Triclinic Li4Al3GaO8 from first principles

This crystal was modelled from LiGaO2 (Pna21) by replacing 75% of the Ga by Al in an ordered pattern.

How was it computed?
VASP relaxed the cell in r2SCAN, with PBE PAW potentials (Li_sv, O, Al, Ga_d), a 520 eV cutoff, Gaussian smearing of 0.02 eV. That geometry also served for the hybrid HSE06@PBE (GPAW). A copy was also relaxed with PBEsol (VASP).

Computing times, on virtual CPUs of a shared Intel Xeon server
Method | k-points | One run
r2SCAN (VASP) | 5×4×5 | not given
PBEsol (VASP) | 5×4×5 | not given
r2SCAN+rVV10 (VASP) | 5×4×5 | not given
HSE06@PBE (GPAW) | 3×2×3 | 2.4 min on 2 CPUs
One run is the wall time to compute the 16-atom cell from scratch, at fixed geometry with those k-points, plus any analysis of its bands, orbitals and charges, which differs between methods.

What does the calculation predict?
Band gap (eV): r2SCAN gives 5.29, HSE06@PBE gives 6.36, PBEsol gives 4.45
Formation energy (eV/atom): r2SCAN gives −2.831, PBEsol gives −2.625
Volume per atom (Å³): r2SCAN gives 10.22, PBEsol gives 10.28
Harmonic-mean electron mass (m_e): r2SCAN gives 0.482, PBEsol gives 0.458

In r2SCAN the gap is indirect; the valence edge is mainly O p; the conduction edge is mainly O s and Ga s.

What is known of its stability?
At 0 K, the machine-learned potential SevenNet-l3i5 finds no imaginary vibration in a supercell of 64 atoms.

Where are the atoms?
The crystal is triclinic (P1). Its primitive cell in extended XYZ format, in Å:
16
Lattice="5.2944 -0.0026 -0.0004 -0.003 6.285 0.0045 -0.0003 0.0036 4.9125" pbc="T T T"
Li 3.079 5.485 4.896
Li 4.847 2.387 2.442
Li 0.444 3.932 4.914
Li 2.229 0.779 2.453
O 0.323 0.669 1.877
O 2.959 2.491 1.782
O 4.927 5.561 4.252
O 2.298 3.794 4.238
O 2.199 0.909 4.435
O 3.173 5.344 1.99
O 0.53 4.078 1.983
O 4.75 2.293 4.431
Al 3.065 2.366 0.023
Al 2.218 3.934 2.476
Al 4.862 5.473 2.486
Ga 0.425 0.795 0.024